Relaxed structures: TiSiC2

Films of TiSiC2 with (11-20) faces were cut to different thicknesses. Each has the bulk's composition, and bare surfaces. Indices refer to the conventional cell of the ordered crystal (R3m). The in-plane lattice was held at the bulk's, and all atoms relaxed.

The (11-20) surface of TiSiC2 (R3m), 4.8 Å film, relaxed in PBEsol (GPAW):
12
Lattice="5.6423 0.0006 0 -1.7839 5.1965 0 0 0 16.1695" pbc="T T F"
Ti 4.756 0.595 6.418
C -0.8 2.584 6.46
C 1.12 5.173 6.605
Si 0.778 3.392 6.793
C 0.095 0.024 8.085
Si 1.918 0.649 8.085
C 1.846 2.531 8.085
Ti 3.799 3.193 8.085
Si 0.778 3.392 9.377
C 1.12 5.173 9.565
C -0.8 2.584 9.709
Ti 4.756 0.595 9.752

The (11-20) surface of TiSiC2 (R3m), 6.3 Å film, relaxed in PBEsol (GPAW):
16
Lattice="5.6423 0.0006 0 -1.7839 5.1965 0 0 0 17.7543" pbc="T T F"
Ti 4.764 0.613 6.385
C -0.803 2.591 6.481
C 1.149 5.162 6.653
Si 0.769 3.391 6.885
C 0.1 0.018 8.014
Si 1.893 0.661 8.037
C 1.838 2.546 8.105
Ti 3.794 3.207 8.069
C 0.946 5.144 9.649
Ti 4.686 0.609 9.685
C -0.792 2.616 9.74
Si 1.001 3.259 9.717
Si 1.661 0.793 10.869
C 2.041 2.564 11.101
C -1.695 5.19 11.274
Ti 3.873 3.212 11.369

The (11-20) surface of TiSiC2 (R3m), 7.9 Å film, relaxed in PBEsol (GPAW):
20
Lattice="5.6423 0.0006 0 -1.7839 5.1965 0 0 0 19.3391" pbc="T T F"
Ti 4.772 0.618 6.377
C -0.764 2.602 6.434
C 1.167 5.183 6.685
Si 0.792 3.405 6.877
C 0.092 0.019 8.016
Ti 3.791 3.208 8.002
Si 1.89 0.652 8.09
C 1.843 2.543 8.121
Ti 4.684 0.599 9.67
C -0.84 2.607 9.67
Si 0.953 3.247 9.67
C 0.907 5.161 9.67
Si 1.89 0.652 11.249
C 1.843 2.543 11.218
C 0.092 0.019 11.323
Ti 3.791 3.208 11.337
Si 0.792 3.405 12.462
C 1.167 5.183 12.655
C -0.764 2.602 12.905
Ti 4.772 0.618 12.962

The (11-20) surface of TiSiC2 (R3m), 9.5 Å film, relaxed in PBEsol (GPAW):
24
Lattice="5.6423 0.0006 0 -1.7839 5.1965 0 0 0 20.9238" pbc="T T F"
Ti 4.789 0.626 6.363
C -0.744 2.605 6.432
C 1.194 5.188 6.715
Si 0.807 3.409 6.897
C 0.123 0.018 7.982
Ti 3.791 3.214 7.987
Si 1.902 0.661 8.106
C 1.845 2.549 8.148
Ti 4.671 0.608 9.604
C -0.863 2.613 9.668
Si 0.94 3.241 9.711
C 0.912 5.152 9.691
Si 1.832 0.643 11.213
C 1.804 2.554 11.233
C 0.029 0.015 11.256
Ti 3.779 3.206 11.32
Si 1.01 3.259 12.818
C 0.953 5.148 12.776
Ti 4.683 0.616 12.937
C -0.769 2.616 12.942
Si 1.698 0.81 14.026
C 2.086 2.59 14.209
C 0.148 0.007 14.492
Ti 3.897 3.224 14.561
